Relaxed structures: C18H10Cl2O2S2

Hydrostatic pressure was applied to C18H10Cl2O2S2. The atoms and the lattice relaxed at each pressure.

C18H10Cl2O2S2 (P-1), relaxed in r2SCAN+D4 (our DFT code):
{"group": "P-1", "cell": {"a": 3.845, "b": 8.783, "c": 11.222, "alpha": 95.46, "beta": 92.48, "gamma": 90.45}, "sites": [["C", "2i", 0.0889, 0.0301, 0.0504], ["C", "2i", 0.1698, 0.1965, 0.0738], ["C", "2i", 0.3157, 0.7627, 0.5879], ["C", "2i", 0.3581, 0.628, 0.6426], ["C", "2i", 0.3603, 0.2267, 0.1889], ["C", "2i", 0.4088, 0.0931, 0.2461], ["C", "2i", 0.4248, 0.9047, 0.6418], ["C", "2i", 0.4504, 0.5117, 0.1819], ["C", "2i", 0.4823, 0.369, 0.2434], ["Cl", "2i", 0.1214, 0.753, 0.4448], ["H", "2i", 0.1806, 0.5358, 0.1572], ["H", "2i", 0.2632, 0.5209, 0.5967], ["H", "2i", 0.3811, 0.0077, 0.5981], ["H", "2i", 0.414, 0.4996, 0.9018], ["H", "2i", 0.4384, 0.3909, 0.7616], ["O", "2i", 0.076, 0.2877, 0.0032], ["S", "2i", 0.241, 0.9253, 0.1646]]}

C18H10Cl2O2S2 (P-1), at 2 GPa, relaxed in r2SCAN+D3(BJ) (our DFT code):
{"group": "P-1", "cell": {"a": 3.628, "b": 8.497, "c": 10.97, "alpha": 84.44, "beta": 88.63, "gamma": 89.17}, "sites": [["C", "2i", 0.0907, 0.0301, 0.9486], ["C", "2i", 0.1716, 0.2012, 0.9246], ["C", "2i", 0.3135, 0.7595, 0.4214], ["C", "2i", 0.3539, 0.6203, 0.3654], ["C", "2i", 0.3647, 0.2309, 0.8071], ["C", "2i", 0.4117, 0.0925, 0.7485], ["C", "2i", 0.4206, 0.9058, 0.366], ["C", "2i", 0.4689, 0.522, 0.8172], ["C", "2i", 0.4903, 0.3768, 0.7518], ["Cl", "2i", 0.1234, 0.7508, 0.5682], ["H", "2i", 0.1859, 0.5546, 0.8394], ["H", "2i", 0.2568, 0.5105, 0.412], ["H", "2i", 0.3718, 0.0123, 0.4101], ["H", "2i", 0.3932, 0.4975, 0.0954], ["H", "2i", 0.4015, 0.3792, 0.237], ["O", "2i", 0.0737, 0.2962, 0.9965], ["S", "2i", 0.244, 0.9204, 0.8323]]}

C18H10Cl2O2S2 (P-1), at 2 GPa, relaxed in r2SCAN+D4 (our DFT code):
{"group": "P-1", "cell": {"a": 3.638, "b": 8.512, "c": 10.977, "alpha": 84.43, "beta": 88.55, "gamma": 89.25}, "sites": [["C", "2i", 0.0907, 0.0301, 0.9486], ["C", "2i", 0.1716, 0.2008, 0.9247], ["C", "2i", 0.3135, 0.7598, 0.4209], ["C", "2i", 0.3541, 0.6209, 0.365], ["C", "2i", 0.3646, 0.2305, 0.8073], ["C", "2i", 0.4117, 0.0925, 0.7488], ["C", "2i", 0.4205, 0.9058, 0.3656], ["C", "2i", 0.4674, 0.5213, 0.8172], ["C", "2i", 0.4898, 0.3762, 0.7521], ["Cl", "2i", 0.123, 0.7509, 0.5675], ["H", "2i", 0.1848, 0.5533, 0.8395], ["H", "2i", 0.2572, 0.5111, 0.4116], ["H", "2i", 0.372, 0.0121, 0.4097], ["H", "2i", 0.3951, 0.4976, 0.0955], ["H", "2i", 0.4039, 0.38, 0.2371], ["O", "2i", 0.0738, 0.2955, 0.9965], ["S", "2i", 0.2442, 0.9207, 0.8325]]}

C18H10Cl2O2S2 (P-1), at 4 GPa, relaxed in r2SCAN+D3(BJ) (our DFT code):
{"group": "P-1", "cell": {"a": 3.52, "b": 8.365, "c": 10.836, "alpha": 84.5, "beta": 89.3, "gamma": 88.84}, "sites": [["C", "2i", 0.0919, 0.0301, 0.9481], ["C", "2i", 0.1719, 0.2033, 0.9237], ["C", "2i", 0.3115, 0.7583, 0.4256], ["C", "2i", 0.3521, 0.6169, 0.3692], ["C", "2i", 0.3665, 0.2326, 0.8052], ["C", "2i", 0.4135, 0.0919, 0.7462], ["C", "2i", 0.417, 0.9066, 0.3694], ["C", "2i", 0.4764, 0.5263, 0.817], ["C", "2i", 0.4937, 0.3802, 0.7496], ["Cl", "2i", 0.1231, 0.75, 0.5741], ["H", "2i", 0.1866, 0.5608, 0.8398], ["H", "2i", 0.2543, 0.5056, 0.4162], ["H", "2i", 0.3637, 0.0149, 0.4135], ["H", "2i", 0.3794, 0.496, 0.0946], ["H", "2i", 0.39, 0.3733, 0.2365], ["O", "2i", 0.0712, 0.3, 0.9961], ["S", "2i", 0.2461, 0.9176, 0.8312]]}

C18H10Cl2O2S2 (P-1), at 4 GPa, relaxed in r2SCAN+D4 (our DFT code):
{"group": "P-1", "cell": {"a": 3.526, "b": 8.374, "c": 10.844, "alpha": 84.46, "beta": 89.21, "gamma": 88.83}, "sites": [["C", "2i", 0.092, 0.03, 0.9481], ["C", "2i", 0.1721, 0.2027, 0.9239], ["C", "2i", 0.3119, 0.7586, 0.425], ["C", "2i", 0.3522, 0.6174, 0.3687], ["C", "2i", 0.3665, 0.2321, 0.8055], ["C", "2i", 0.4136, 0.0917, 0.7465], ["C", "2i", 0.4173, 0.9067, 0.369], ["C", "2i", 0.4763, 0.5255, 0.8173], ["C", "2i", 0.4933, 0.3797, 0.75], ["Cl", "2i", 0.1228, 0.75, 0.5731], ["H", "2i", 0.1869, 0.5602, 0.8398], ["H", "2i", 0.2543, 0.5063, 0.4157], ["H", "2i", 0.3645, 0.0149, 0.4131], ["H", "2i", 0.3809, 0.4969, 0.0942], ["H", "2i", 0.3891, 0.3744, 0.2361], ["O", "2i", 0.0718, 0.2992, 0.9964], ["S", "2i", 0.246, 0.9179, 0.8314]]}

C18H10Cl2O2S2 (P-1), at 8 GPa, relaxed in r2SCAN+D3(BJ) (our DFT code):
{"group": "P-1", "cell": {"a": 3.376, "b": 8.189, "c": 10.68, "alpha": 84.38, "beta": 89.98, "gamma": 88.07}, "sites": [["C", "2i", 0.0938, 0.0299, 0.9474], ["C", "2i", 0.174, 0.2056, 0.9228], ["C", "2i", 0.3103, 0.7566, 0.431], ["C", "2i", 0.3482, 0.6124, 0.3738], ["C", "2i", 0.3692, 0.2344, 0.8028], ["C", "2i", 0.4143, 0.0908, 0.743], ["C", "2i", 0.4145, 0.9076, 0.3739], ["C", "2i", 0.4913, 0.5304, 0.8177], ["C", "2i", 0.4997, 0.3844, 0.747], ["Cl", "2i", 0.1262, 0.7488, 0.5815], ["H", "2i", 0.1921, 0.5701, 0.8393], ["H", "2i", 0.2469, 0.4996, 0.4211], ["H", "2i", 0.356, 0.018, 0.418], ["H", "2i", 0.3612, 0.3683, 0.2332], ["H", "2i", 0.3637, 0.4988, 0.0917], ["O", "2i", 0.0712, 0.3045, 0.9964], ["S", "2i", 0.2478, 0.914, 0.8297]]}

C18H10Cl2O2S2 (P-1), at 8 GPa, relaxed in rVV10 (our DFT code):
{"group": "P-1", "cell": {"a": 3.395, "b": 8.225, "c": 10.723, "alpha": 84.46, "beta": 89.89, "gamma": 88.14}, "sites": [["C", "2i", 0.0943, 0.0299, 0.9474], ["C", "2i", 0.1732, 0.2053, 0.9225], ["C", "2i", 0.3071, 0.7566, 0.4316], ["C", "2i", 0.3463, 0.6123, 0.3742], ["C", "2i", 0.3696, 0.2344, 0.8025], ["C", "2i", 0.411, 0.9078, 0.3744], ["C", "2i", 0.4161, 0.0905, 0.7426], ["C", "2i", 0.4914, 0.5308, 0.8175], ["C", "2i", 0.5, 0.6155, 0.2534], ["Cl", "2i", 0.1212, 0.749, 0.5829], ["H", "2i", 0.1919, 0.57, 0.8401], ["H", "2i", 0.2458, 0.4991, 0.4215], ["H", "2i", 0.3513, 0.0186, 0.4184], ["H", "2i", 0.3603, 0.4971, 0.092], ["H", "2i", 0.3635, 0.3672, 0.2342], ["O", "2i", 0.0684, 0.3051, 0.9965], ["S", "2i", 0.2495, 0.9128, 0.8297]]}

C18H10Cl2O2S2 (P-1), at 8 GPa, relaxed in r2SCAN+D4 (our DFT code):
{"group": "P-1", "cell": {"a": 3.38, "b": 8.197, "c": 10.675, "alpha": 84.35, "beta": 89.97, "gamma": 88.11}, "sites": [["C", "2i", 0.0938, 0.0298, 0.9475], ["C", "2i", 0.1742, 0.205, 0.923], ["C", "2i", 0.3104, 0.7568, 0.4306], ["C", "2i", 0.3482, 0.6129, 0.3735], ["C", "2i", 0.3693, 0.2341, 0.803], ["C", "2i", 0.4141, 0.0908, 0.7433], ["C", "2i", 0.4148, 0.9076, 0.3737], ["C", "2i", 0.491, 0.5297, 0.8179], ["C", "2i", 0.4996, 0.3839, 0.7472], ["Cl", "2i", 0.1258, 0.7489, 0.5811], ["H", "2i", 0.1922, 0.5695, 0.8393], ["H", "2i", 0.2469, 0.5002, 0.4209], ["H", "2i", 0.3569, 0.0179, 0.4178], ["H", "2i", 0.361, 0.3692, 0.2331], ["H", "2i", 0.3645, 0.4994, 0.0915], ["O", "2i", 0.0717, 0.3036, 0.9966], ["S", "2i", 0.2473, 0.9143, 0.8299]]}

C18H10Cl2O2S2 (P-1), at 8 GPa, relaxed in HSE06+D3 (VASP):
{"group": "P-1", "cell": {"a": 3.403, "b": 8.208, "c": 10.672, "alpha": 84.5, "beta": 89.32, "gamma": 88.13}, "sites": [["C", "2i", 0.0936, 0.0295, 0.9473], ["C", "2i", 0.1739, 0.2047, 0.9235], ["C", "2i", 0.3049, 0.757, 0.4309], ["C", "2i", 0.3441, 0.6137, 0.373], ["C", "2i", 0.3707, 0.2344, 0.8032], ["C", "2i", 0.4118, 0.907, 0.3738], ["C", "2i", 0.4155, 0.0912, 0.7433], ["C", "2i", 0.4907, 0.5299, 0.8175], ["C", "2i", 0.4986, 0.6164, 0.2526], ["Cl", "2i", 0.1204, 0.7495, 0.5804], ["H", "2i", 0.1934, 0.5696, 0.8395], ["H", "2i", 0.242, 0.5011, 0.4203], ["H", "2i", 0.3551, 0.0172, 0.4184], ["H", "2i", 0.3625, 0.3694, 0.2343], ["H", "2i", 0.3653, 0.4974, 0.0924], ["O", "2i", 0.0705, 0.3024, 0.9979], ["S", "2i", 0.2484, 0.9161, 0.829]]}
